Mo2WB6 (R-3m)

Mo2WB6 was modelled from MoB2 (P6/mmm) by replacing 33.3% of the Mo by W in an ordered pattern.

r2SCAN: meta-GGA DFT (our DFT code), gave the structure
HSE06: hybrid DFT (our DFT code), relaxed for itself
PBEsol: plane-wave DFT (our DFT code), relaxed for itself

Computing times, on virtual CPUs of a shared AMD EPYC server
Method | k-points | One run
r2SCAN (our DFT code) | 8×8×8 | 32 s on 1 CPU
r2SCAN (VASP) | 8×8×8 | not given
PBEsol (our DFT code) | 8×8×8 | 18 s on 1 CPU
r2SCAN+rVV10 (VASP) | 8×8×8 | not given
TM (VASP) | 8×8×8 | not given
HSE06 (our DFT code) | 8×8×8 | 47 s on 4 CPUs
HSE03 (our DFT code) | 8×8×8 | 43 s on 4 CPUs
RPA@r2SCAN (VASP) | n/a | not given
PBEsol+DMFT (w2dynamics) | 12×12×12 | not given
One run is the wall time to compute the 9-atom cell from scratch, at fixed geometry with those k-points, plus any analysis of its bands, orbitals and charges, which differs between methods. The RPA's time for a cell covers about twenty starts of its program, on the primitive cell and several k-meshes, which count as one run. DMFT's k-points and times are for primitive cells, which can have fewer atoms, and one run covers its bands and all the iterations of its loop.

HSE06 tends to make a metal's bands too wide and its moments too large, so a GGA is often nearer to measurement. The density of states is a broadened average over interpolated bands, and can be 20% or more from the value at the Fermi level itself.

The crystal is trigonal (R-3m). Its primitive cell in JSON:
{"lattice_angstrom": [[3.0427, 0.0, 3.2842], [-1.5213, 2.635, 3.2842], [-1.5213, -2.635, 3.2842]], "species": ["B", "B", "B", "B", "B", "B", "W", "Mo", "Mo"], "fractional": [[0.1626, 0.5, 0.8374], [0.5, 0.8374, 0.1626], [0.8374, 0.1626, 0.5], [0.5, 0.1626, 0.8374], [0.8374, 0.5, 0.1626], [0.1626, 0.8374, 0.5], [0.0, 0.0, 0.0], [0.3492, 0.3492, 0.3492], [0.6508, 0.6508, 0.6508]]}

At 0 K, PBEsol finds no imaginary vibration at the zone centre, though the machine-learned potential PET-MAD-S 1.6 finds it unstable, with imaginary vibration in a supercell of 72 atoms (down to 73i cm⁻¹). Its r2SCAN energy of mixing from MoB2 and WB2 in the P6/mmm structure is −18 meV/atom. The RPA's numerical error is about 5 meV per atom in a crystal with a clear gap and 15 in one without, or at times three times that, so it doesn't resolve smaller differences. Between two structures, the frozen 4f shell of W can add up to 5 meV per atom for each 1% by which their volumes differ. In RPA@r2SCAN (VASP), at the r2SCAN geometry, this crystal's formation energy from the elements is −0.208 eV/atom, and its energy of mixing from MoB2 and WB2 in the P6/mmm structure is −6.3 meV/atom.

Method | Formation energy (eV/atom) | Volume per atom (Å³) | Bulk modulus (GPa) | Density of states within 0.4 eV of E_F (states/eV per atom)
r2SCAN | −0.216 | 8.78 | 305 | 0.38
HSE06 | −0.214 | 8.67 | 322 | 0.29
PBEsol | −0.287 | 8.67 | 314 | 0.40

It has no band gap in r2SCAN, and the states at the Fermi level are mainly Mo d and W d. It has none in HSE06 or HSE03 either. The machine-learned potential PET-MAD-S 1.6 disagrees on the bulk modulus, giving 182 GPa. Dynamical mean-field theory (PBEsol+DMFT in w2dynamics; U = 3.2 eV and J = 0.53 eV on Mo d) describes the paramagnet at 600 K. Such results depend on U and J. The paramagnet is a Fermi liquid. It has a mass enhancement of 1.1 and no large unscreened d moment.